Relaxed structures: CoMo3

A uniaxial stress strained CoMo3 along [001]. Positive strain is tensile. Indices refer to the conventional cell of the ordered crystal (Immm). On the cubic axes of the simpler crystal in which Mo and Co aren't told apart, [001] is of the type <110>. The atoms and the rest of the lattice relaxed, so that the only stress is the imposed one.

CoMo3 (Immm), spin-polarized, relaxed in r2SCAN:
{"group": "Immm", "cell": {"a": 3.139, "b": 4.338, "c": 8.627}, "sites": [["Co", "2a", 0, 0, 0], ["Mo", "2c", 0, 0, 0.5], ["Mo", "4j", 0, 0.5, 0.2456]]}

CoMo3 (Immm), spin-polarized, relaxed in r2SCAN+rVV10:
{"group": "Immm", "cell": {"a": 3.133, "b": 4.327, "c": 8.6}, "sites": [["Co", "2a", 0, 0, 0], ["Mo", "2c", 0, 0, 0.5], ["Mo", "4j", 0, 0.5, 0.2458]]}

CoMo3 (Immm), spin-polarized, relaxed in HSE06:
{"group": "Immm", "cell": {"a": 3.123, "b": 4.349, "c": 8.633}, "sites": [["Co", "2a", 0, 0, 0], ["Mo", "2c", 0, 0, 0.5], ["Mo", "4j", 0, 0.5, 0.2454]]}

CoMo3 (Immm), spin-polarized, relaxed in HISS:
{"group": "Immm", "cell": {"a": 3.123, "b": 4.355, "c": 8.594}, "sites": [["Co", "2a", 0, 0, 0], ["Mo", "2c", 0, 0, 0.5], ["Mo", "4j", 0, 0.5, 0.2455]]}

CoMo3 (Immm), -0.5% uniaxial strain along [001], spin-polarized, relaxed in r2SCAN:
{"group": "Immm", "cell": {"a": 3.147, "b": 4.343, "c": 8.581}, "sites": [["Co", "2a", 0, 0, 0], ["Mo", "2c", 0, 0, 0.5], ["Mo", "4j", 0, 0.5, 0.2458]]}

CoMo3 (Immm), -0.5% uniaxial strain along [001], spin-polarized, relaxed in PBEsol:
{"group": "Immm", "cell": {"a": 3.16, "b": 4.293, "c": 8.367}, "sites": [["Co", "2a", 0, 0, 0], ["Mo", "2c", 0, 0, 0.5], ["Mo", "4j", 0, 0.5, 0.2444]]}

CoMo3 (Immm), -0.5% uniaxial strain along [001], spin-polarized, relaxed in r2SCAN+rVV10:
{"group": "Immm", "cell": {"a": 3.139, "b": 4.332, "c": 8.557}, "sites": [["Co", "2a", 0, 0, 0], ["Mo", "2c", 0, 0, 0.5], ["Mo", "4j", 0, 0.5, 0.246]]}

CoMo3 (Immm), -0.5% uniaxial strain along [001], spin-polarized, relaxed in HSE06:
{"group": "Immm", "cell": {"a": 3.13, "b": 4.353, "c": 8.593}, "sites": [["Co", "2a", 0, 0, 0], ["Mo", "2c", 0, 0, 0.5], ["Mo", "4j", 0, 0.5, 0.2456]]}

CoMo3 (Immm), -0.5% uniaxial strain along [001], spin-polarized, relaxed in HISS:
{"group": "Immm", "cell": {"a": 3.129, "b": 4.358, "c": 8.553}, "sites": [["Co", "2a", 0, 0, 0], ["Mo", "2c", 0, 0, 0.5], ["Mo", "4j", 0, 0.5, 0.2457]]}

CoMo3 (Immm), +0.5% uniaxial strain along [001], spin-polarized, relaxed in r2SCAN:
{"group": "Immm", "cell": {"a": 3.135, "b": 4.332, "c": 8.667}, "sites": [["Co", "2a", 0, 0, 0], ["Mo", "2c", 0, 0, 0.5], ["Mo", "4j", 0, 0.5, 0.2455]]}

CoMo3 (Immm), +0.5% uniaxial strain along [001], spin-polarized, relaxed in PBEsol:
{"group": "Immm", "cell": {"a": 3.143, "b": 4.288, "c": 8.451}, "sites": [["Co", "2a", 0, 0, 0], ["Mo", "2c", 0, 0, 0.5], ["Mo", "4j", 0, 0.5, 0.2439]]}

CoMo3 (Immm), +0.5% uniaxial strain along [001], spin-polarized, relaxed in r2SCAN+rVV10:
{"group": "Immm", "cell": {"a": 3.127, "b": 4.321, "c": 8.643}, "sites": [["Co", "2a", 0, 0, 0], ["Mo", "2c", 0, 0, 0.5], ["Mo", "4j", 0, 0.5, 0.2457]]}

CoMo3 (Immm), +0.5% uniaxial strain along [001], spin-polarized, relaxed in HSE06:
{"group": "Immm", "cell": {"a": 3.116, "b": 4.345, "c": 8.679}, "sites": [["Co", "2a", 0, 0, 0], ["Mo", "2c", 0, 0, 0.5], ["Mo", "4j", 0, 0.5, 0.2452]]}

CoMo3 (Immm), +0.5% uniaxial strain along [001], spin-polarized, relaxed in HISS:
{"group": "Immm", "cell": {"a": 3.116, "b": 4.352, "c": 8.639}, "sites": [["Co", "2a", 0, 0, 0], ["Mo", "2c", 0, 0, 0.5], ["Mo", "4j", 0, 0.5, 0.2454]]}

CoMo3 (Immm), +1% uniaxial strain along [001], spin-polarized, relaxed in r2SCAN:
{"group": "Immm", "cell": {"a": 3.129, "b": 4.327, "c": 8.711}, "sites": [["Co", "2a", 0, 0, 0], ["Mo", "2c", 0, 0, 0.5], ["Mo", "4j", 0, 0.5, 0.2453]]}

CoMo3 (Immm), +1% uniaxial strain along [001], spin-polarized, relaxed in PBEsol:
{"group": "Immm", "cell": {"a": 3.136, "b": 4.285, "c": 8.493}, "sites": [["Co", "2a", 0, 0, 0], ["Mo", "2c", 0, 0, 0.5], ["Mo", "4j", 0, 0.5, 0.2437]]}

CoMo3 (Immm), +1% uniaxial strain along [001], spin-polarized, relaxed in r2SCAN+rVV10:
{"group": "Immm", "cell": {"a": 3.121, "b": 4.316, "c": 8.686}, "sites": [["Co", "2a", 0, 0, 0], ["Mo", "2c", 0, 0, 0.5], ["Mo", "4j", 0, 0.5, 0.2455]]}

CoMo3 (Immm), +1% uniaxial strain along [001], spin-polarized, relaxed in HSE06:
{"group": "Immm", "cell": {"a": 3.11, "b": 4.341, "c": 8.722}, "sites": [["Co", "2a", 0, 0, 0], ["Mo", "2c", 0, 0, 0.5], ["Mo", "4j", 0, 0.5, 0.2451]]}

CoMo3 (Immm), +1% uniaxial strain along [001], spin-polarized, relaxed in HISS:
{"group": "Immm", "cell": {"a": 3.109, "b": 4.349, "c": 8.682}, "sites": [["Co", "2a", 0, 0, 0], ["Mo", "2c", 0, 0, 0.5], ["Mo", "4j", 0, 0.5, 0.2452]]}

CoMo3 (Immm), +1% uniaxial strain along [001], other dimensions held, spin-polarized, relaxed in r2SCAN:
{"group": "Immm", "cell": {"a": 3.14, "b": 4.338, "c": 8.711}, "sites": [["Co", "2a", 0, 0, 0], ["Mo", "2c", 0, 0, 0.5], ["Mo", "4j", 0, 0.5, 0.2453]]}

CoMo3 (Immm), +1% uniaxial strain along [001], other dimensions held, spin-polarized, relaxed in PBEsol:
{"group": "Immm", "cell": {"a": 3.151, "b": 4.291, "c": 8.493}, "sites": [["Co", "2a", 0, 0, 0], ["Mo", "2c", 0, 0, 0.5], ["Mo", "4j", 0, 0.5, 0.2436]]}

CoMo3 (Immm), +1% uniaxial strain along [001], other dimensions held, spin-polarized, relaxed in r2SCAN+rVV10:
{"group": "Immm", "cell": {"a": 3.133, "b": 4.326, "c": 8.686}, "sites": [["Co", "2a", 0, 0, 0], ["Mo", "2c", 0, 0, 0.5], ["Mo", "4j", 0, 0.5, 0.2455]]}

CoMo3 (Immm), +1% uniaxial strain along [001], other dimensions held, spin-polarized, relaxed in HSE06:
{"group": "Immm", "cell": {"a": 3.123, "b": 4.351, "c": 8.722}, "sites": [["Co", "2a", 0, 0, 0], ["Mo", "2c", 0, 0, 0.5], ["Mo", "4j", 0, 0.5, 0.245]]}

CoMo3 (Immm), +1% uniaxial strain along [001], other dimensions held, spin-polarized, relaxed in HISS:
{"group": "Immm", "cell": {"a": 3.123, "b": 4.354, "c": 8.682}, "sites": [["Co", "2a", 0, 0, 0], ["Mo", "2c", 0, 0, 0.5], ["Mo", "4j", 0, 0.5, 0.2451]]}
